Relaxed structures: TaSnSe4

One point defect at a time was put into TaSnSe4: Se vacancy (next to 1 Sn and 2 Ta); Sn vacancy; Sn interstitial. The perfect cell has 24 atoms. Its lattice was held, and the atoms relaxed.

A neutral Se vacancy (next to 1 Sn and 2 Ta) in TaSnSe4 (P2/m), 24-atom cell, relaxed in PBE+D3(BJ) (VASP):
23
Lattice="-5.8347 0 -6.7044 5.9758 0 -6.8479 5.9053 -7.2608 -0.0718" pbc="T T T"
Sn 0.118 0 -13.415
Se 4.397 -5.456 -12.262
Se 1.769 -3.39 -11.311
Se 1.703 0 -11.249
Ta 5.941 -5.604 -10.231
Ta 0.035 -1.657 -10.16
Se 4.449 -3.618 -9.248
Se -1.514 0 -8.969
Se 1.562 -5.462 -8.147
Se 7.542 -5.464 -8.149
Se 1.637 -1.797 -8.077
Sn 5.88 -3.64 -6.92
Sn -0.025 -3.621 -6.848
Sn 0.18 0 -6.695
Se 4.326 -1.805 -5.486
Se 4.445 -5.473 -5.428
Se -1.46 -1.788 -5.356
Se 1.699 -3.87 -4.534
Se 1.445 0 -4.257
Ta 6.172 -5.032 -3.596
Ta 0.267 -2.229 -3.524
Se 4.378 -3.642 -2.472
Se 1.491 -1.799 -1.371

A neutral Sn vacancy in TaSnSe4 (P2/m), 24-atom cell, relaxed in PBE+D3(BJ) (VASP):
{"group": "C2/m", "cell": {"a": 11.811, "b": 14.522, "c": 8.888, "beta": 130.34}, "sites": [["Se", "4i", 0.0458, 0, 0.3683], ["Se", "4i", 0.0479, 0.5, 0.3477], ["Se", "8j", 0.0443, 0.2516, 0.3522], ["Se", "8j", 0.2191, 0.3712, 0.1837], ["Se", "8j", 0.2198, 0.1114, 0.1867], ["Sn", "2b", 0, 0.5, 0], ["Sn", "4g", 0, 0.2397, 0], ["Ta", "8j", 0.2366, 0.124, 0.4789]]}

A neutral Sn interstitial in TaSnSe4 (P2/m), 24-atom cell, relaxed in PBE+D3(BJ) (VASP):
{"group": "C2/m", "cell": {"a": 11.811, "b": 14.522, "c": 8.888, "beta": 130.34}, "sites": [["Se", "4i", 0.1954, 0, 0.6479], ["Se", "4i", 0.208, 0.5, 0.6425], ["Se", "8j", 0.0068, 0.1318, 0.7958], ["Se", "8j", 0.0179, 0.3683, 0.7971], ["Se", "8j", 0.2087, 0.2523, 0.6566], ["Sn", "2b", 0, 0.5, 0], ["Sn", "4e", 0.25, 0.25, 0], ["Sn", "4i", 0.2115, 0, 0.9896], ["Ta", "4h", 0, 0.134, 0.5], ["Ta", "4h", 0, 0.3791, 0.5]]}
